Relaxed structures: BaIrIn2

Hydrostatic pressure was applied to BaIrIn2. The atoms and the lattice relaxed at each pressure.

BaIrIn2 (Cmcm), relaxed in PBEsol (VASP):
{"group": "Cmcm", "cell": {"a": 4.413, "b": 11.232, "c": 8.074}, "sites": [["Ba", "4c", 0, 0.0555, 0.75], ["In", "8f", 0, 0.339, 0.5541], ["Ir", "4c", 0, 0.2175, 0.25]]}

BaIrIn2 (Cmcm), relaxed in LDA (SIESTA):
{"group": "Cmcm", "cell": {"a": 4.377, "b": 11.061, "c": 8.048}, "sites": [["Ba", "4c", 0, 0.0584, 0.75], ["In", "8f", 0, 0.3421, 0.553], ["Ir", "4c", 0, 0.2168, 0.25]]}

BaIrIn2 (Cmcm), at 1 GPa, relaxed in r2SCAN (VASP):
{"group": "Cmcm", "cell": {"a": 4.473, "b": 11.462, "c": 8.037}, "sites": [["Ba", "4c", 0, 0.0529, 0.75], ["In", "8f", 0, 0.3354, 0.555], ["Ir", "4c", 0, 0.217, 0.25]]}

BaIrIn2 (Cmcm), at 1 GPa, relaxed in PBEsol (VASP):
{"group": "Cmcm", "cell": {"a": 4.401, "b": 11.079, "c": 8.051}, "sites": [["Ba", "4c", 0, 0.0568, 0.75], ["In", "8f", 0, 0.341, 0.5536], ["Ir", "4c", 0, 0.2167, 0.25]]}

BaIrIn2 (Cmcm), at 1 GPa, relaxed in LDA (SIESTA):
{"group": "Cmcm", "cell": {"a": 4.375, "b": 10.922, "c": 8.006}, "sites": [["Ba", "4c", 0, 0.0598, 0.75], ["In", "8f", 0, 0.3442, 0.5525], ["Ir", "4c", 0, 0.2156, 0.25]]}

BaIrIn2 (Cmcm), at 2 GPa, relaxed in r2SCAN (VASP):
{"group": "Cmcm", "cell": {"a": 4.459, "b": 11.3, "c": 8.018}, "sites": [["Ba", "4c", 0, 0.0542, 0.75], ["In", "8f", 0, 0.3376, 0.5544], ["Ir", "4c", 0, 0.2163, 0.25]]}

BaIrIn2 (Cmcm), at 2 GPa, relaxed in PBEsol (VASP):
{"group": "Cmcm", "cell": {"a": 4.393, "b": 10.954, "c": 8.019}, "sites": [["Ba", "4c", 0, 0.0579, 0.75], ["In", "8f", 0, 0.3427, 0.5531], ["Ir", "4c", 0, 0.2158, 0.25]]}

BaIrIn2 (Cmcm), at 2 GPa, relaxed in LDA (SIESTA):
{"group": "Cmcm", "cell": {"a": 4.374, "b": 10.809, "c": 7.964}, "sites": [["Ba", "4c", 0, 0.0607, 0.75], ["In", "8f", 0, 0.3458, 0.5521], ["Ir", "4c", 0, 0.2147, 0.25]]}

BaIrIn2 (Cmcm), at 3 GPa, relaxed in r2SCAN (VASP) (doubtful):
{"group": "Cmcm", "cell": {"a": 4.448, "b": 11.153, "c": 7.999}, "sites": [["Ba", "4c", 0, 0.0555, 0.75], ["In", "8f", 0, 0.3395, 0.5539], ["Ir", "4c", 0, 0.2156, 0.25]]}

BaIrIn2 (Cmcm), at 3 GPa, relaxed in PBEsol (VASP):
{"group": "Cmcm", "cell": {"a": 4.385, "b": 10.847, "c": 7.988}, "sites": [["Ba", "4c", 0, 0.0588, 0.75], ["In", "8f", 0, 0.3442, 0.5527], ["Ir", "4c", 0, 0.2151, 0.25]]}

BaIrIn2 (Cmcm), at 3 GPa, relaxed in LDA (SIESTA):
{"group": "Cmcm", "cell": {"a": 4.372, "b": 10.722, "c": 7.922}, "sites": [["Ba", "4c", 0, 0.0616, 0.75], ["In", "8f", 0, 0.3471, 0.5518], ["Ir", "4c", 0, 0.2138, 0.25]]}
